Crystal record: C10H8Br2I2N2Pd (P-1)

C10H8Br2I2N2Pd was built from C10H8Br2Cl2N2Pd (P-1) by replacing Cl by I.

Method
Our DFT code relaxed the cell in rVV10, with our DFT code's soft PAW datasets, plane waves to 420 eV, Gaussian smearing of 0.02 eV. That geometry also served for the hybrid HSE06 (VASP) and the hybrid HISS+SOC (our DFT code).

Computing times, on virtual CPUs of a shared AMD EPYC server
Method | k-points | One run
rVV10 (our DFT code) | 4×3×3 | 59 s on 1 CPU
r2SCAN+rVV10 (VASP) | 4×3×3 | not given
HSE06 (VASP) | 3×2×2 | not given
HISS+SOC (our DFT code) | 4×3×3 | 4.8 min on 8 CPUs
PBEsol+DMFT (w2dynamics) | 6×6×4 | not given
One run is the wall time to compute the 25-atom cell from scratch, at fixed geometry with those k-points, plus any analysis of its bands, orbitals and charges, which differs between methods. Semilocal runs correct the energies, forces and stresses of HISS+SOC (our DFT code) for a coarse k-mesh, and a single run's time leaves them out. DMFT's k-points and times are for primitive cells, which can have fewer atoms, and one run covers its bands and all the iterations of its loop.

The formation energy's elemental references include the Br2 molecule, diamond-cubic C and the I2 molecule. HISS is a doubly range-separated hybrid on PBE, with exact exchange only at middle range.

Structure
The crystal is triclinic, P-1 (No. 2), with a = 5.587 Å, b = 7.266 Å, c = 9.945 Å, α = 78.4°, β = 82.6°, γ = 80.2°. Its sites are H 2i (0.641, 0.404, 0.365), 2i (0.931, 0.301, 0.174), 2i (0.785, 0.028, 0.673), 2i (0.472, 0.119, 0.858); C 2i (0.405, 0.195, 0.361), 2i (0.608, 0.288, 0.318), 2i (0.773, 0.229, 0.212), 2i (0.370, 0.049, 0.296), 2i (0.455, 0.003, 0.808); N 2i (0.744, 0.085, 0.151); I 2i (0.115, 0.660, 0.159); Br 2i (0.180, 0.263, 0.512); Pd 1a (0, 0, 0).

Stability
At 0 K, rVV10 finds no imaginary vibration at the zone centre.

Properties
Band gap (eV): rVV10 gives 1.73, HSE06 gives 2.92, HISS+SOC gives 3.16
Formation energy (eV/atom): rVV10 gives −0.138
Volume per atom (Å³): rVV10 gives 15.52
Bulk modulus (GPa): rVV10 gives 11
Harmonic-mean hole mass (m_e): HISS+SOC gives 2.92

In rVV10 the gap is direct; the valence edge is mainly I p and Pd d; the conduction edge is mainly Pd d and I p. Dynamical mean-field theory (PBEsol+DMFT in w2dynamics; U = 5.2 eV and J = 0.7 eV on Pd d; a static U of 3 eV on Br p and 3 eV on I p and 6 eV on N p) describes the paramagnet at 600 K. Such results depend on U and J, and a gap is typically 0.6 eV off. The paramagnet is an insulator, whose states are 33% Pd d just below the gap and 39% just above. It has a gap of about 2.1 eV and no large unscreened d moment.